Crystal record: Ti2NbN3 (Cmcm)

Ti2NbN3 was modelled from Ti2MoN3 (I4/mmm; itself made from TiN by substitution) by replacing Mo by Nb, then rearranging the Ti and Nb atoms into a pattern of space group Cmcm.

PBEsol: plane-wave DFT (VASP), gave the structure
MACE-MPA-0: machine-learned potential, relaxed for itself

Computing times, on virtual CPUs of a shared server
Method | k-points | One run
PBEsol (VASP) | 8×8×8 | 3.3 min on 4 CPUs
MACE-MPA-0 | n/a | under 1 s on 1 CPU
One run is the wall time to compute the 12-atom cell from scratch, at fixed geometry with those k-points, plus any analysis of its bands, orbitals and charges, which differs between methods.

The density of states is a broadened average over interpolated bands, and can be 20% or more from the value at the Fermi level itself. The k-mesh alone can make changes of about 3% in the density of states, so its trend here is hardly resolved.

The crystal is orthorhombic (Cmcm). Its primitive cell in extended XYZ format, in Å:
12
Lattice="-3.0235 3.0235 0 -3.0222 -3.0222 0 -1.5111 -1.5111 6.392" pbc="T T T"
N -3.022 -3.022 6.379
N -4.534 -1.51 0.052
N -4.534 -1.51 4.275
N -1.511 -1.511 4.209
N -3.022 -3.022 2.184
N -3.023 0.001 2.078
Ti -4.534 -1.51 2.174
Ti -1.511 -1.511 2.087
Ti -3.022 -3.022 4.266
Ti -4.534 -1.51 6.387
Nb -3.023 0.001 4.238
Nb -3.022 -3.022 0.024

Formation energy (eV/atom): PBEsol gives −1.713, MACE-MPA-0 gives −1.506
Volume per atom (Å³): PBEsol gives 9.73, MACE-MPA-0 gives 10.00
Bulk modulus (GPa): MACE-MPA-0 gives 267
Density of states within 0.4 eV of E_F (states/eV per atom): PBEsol gives 0.40

It has no band gap in PBEsol, and the states at the Fermi level are mainly Ti d and Nb d.

At 0 K, MACE-MPA-0 finds no imaginary vibration in a supercell of 48 atoms.